Relaxed structures: Y6InAlN8

The amount of C in Y6InAlN8 was varied, by putting it in place of one N atom (site 3 of 4) in cells of 32 and 16 atoms. In each cell the atoms and the lattice relaxed.

C substituting for N (site 3 of 4) in Y6InAlN8 (C2/m), 6.25% C, spin-polarized, relaxed in PBEsol:
32
Lattice="-0.5067 3.37 5.8143 0.4287 3.4613 -5.8731 -10.8531 1.833 -0.0665" pbc="T T T"
Y -5.127 3.515 -4.436
N -0.93 3.492 -4.215
Y -7.991 5.191 -3.683
N -3.78 5.249 -3.344
In 0.178 1.77 -2.883
N -6.673 3.465 -2.62
Y -2.485 3.533 -2.283
N -9.552 5.197 -1.763
Y -5.335 1.792 -1.503
Y -5.359 5.196 -1.525
N -1.227 1.951 -1.127
N -1.149 5.187 -1.068
Y -8.243 6.887 -0.813
Y -8.265 3.458 -0.748
N -4.047 6.903 -0.467
N -4.052 3.502 -0.447
Al -0.172 3.565 -0.241
Al -10.824 8.478 0.023
N -6.917 5.182 0.326
N -6.838 1.735 0.359
Y -2.732 5.213 0.645
Y -2.639 1.772 0.652
N -9.814 6.897 0.915
N -9.649 3.267 1.027
Y -5.562 3.467 1.411
C -1.278 3.471 1.66
Y -8.537 5.138 2.101
N -4.252 5.172 2.5
In -0.271 1.721 2.833
N -7.156 3.441 3.233
Y -2.886 3.489 3.635
N -9.974 5.13 4.093

C substituting for N (site 3 of 4) in Y6InAlN8 (C2/m), 12.5% C, spin-polarized, relaxed in PBEsol:
16
Lattice="0 3.3861 0 -0.5453 0 5.8821 10.8526 1.693 -0.0922" pbc="T T T"
N 3.989 3.386 0.331
Y 8.175 3.386 0.673
N 1.184 1.693 0.974
Y 5.284 1.693 1.435
C 9.539 1.693 1.666
Y 2.352 3.386 2.119
N 6.605 3.386 2.556
In 10.555 3.386 2.877
N 3.695 1.693 3.253
Y 7.92 1.693 3.667
N 0.821 3.386 4.114
Y 4.999 3.386 4.357
N 9.2 3.386 4.815
Y 2.122 1.693 5.103
N 6.314 1.693 5.464
Al 10.286 1.693 5.767
